Relaxed structures: HfSi

Films of HfSi with (100) faces were cut to different thicknesses. Each has the bulk's composition, and bare surfaces. The in-plane lattice was held at the bulk's, and all atoms relaxed.

The (100) surface of HfSi (Pnma), 3.4 Å film, relaxed in PBEsol (VASP):
4
Lattice="3.7577 0 0 0 5.2013 0 0 0 15.4011" pbc="T T F"
Hf 0.939 0.576 6.737
Si 0.939 3.23 7.218
Si 2.818 1.971 8.183
Hf 2.818 4.626 8.664

The (100) surface of HfSi (Pnma), 6.8 Å film, relaxed in PBEsol (VASP):
8
Lattice="3.7577 0 0 0 5.2013 0 0 0 18.822" pbc="T T F"
Hf 0.939 0.603 6.816
Si 0.939 3.26 7.222
Si 2.818 1.954 7.988
Hf 2.818 4.585 8.925
Hf 0.939 1.985 9.897
Si 0.939 4.555 10.834
Si 2.818 0.659 11.6
Hf 2.818 3.204 12.006

The (100) surface of HfSi (Pnma), 10.3 Å film, relaxed in PBEsol (VASP):
12
Lattice="3.7577 0 0 0 5.2013 0 0 0 22.2429" pbc="T T F"
Hf 0.939 0.573 6.817
Si 0.939 3.227 7.228
Si 2.818 1.908 7.989
Hf 2.818 4.554 8.911
Hf 0.939 1.944 9.908
Si 0.939 4.483 10.832
Si 2.818 0.718 11.411
Hf 2.818 3.257 12.335
Hf 0.939 0.647 13.332
Si 0.939 3.293 14.254
Si 2.818 1.974 15.015
Hf 2.818 4.628 15.426

The (100) surface of HfSi (Pnma), 13.7 Å film, relaxed in PBEsol (VASP):
16
Lattice="3.7577 0 0 0 5.2013 0 0 0 25.6639" pbc="T T F"
Hf 0.939 0.597 6.819
Si 0.939 3.251 7.235
Si 2.818 1.933 7.993
Hf 2.818 4.577 8.909
Hf 0.939 1.956 9.918
Si 0.939 4.491 10.827
Si 2.818 0.734 11.415
Hf 2.818 3.267 12.319
Hf 0.939 0.666 13.345
Si 0.939 3.334 14.249
Si 2.818 1.89 14.837
Hf 2.818 4.556 15.746
Hf 0.939 1.977 16.755
Si 0.939 4.534 17.67
Si 2.818 0.651 18.429
Hf 2.818 3.197 18.845
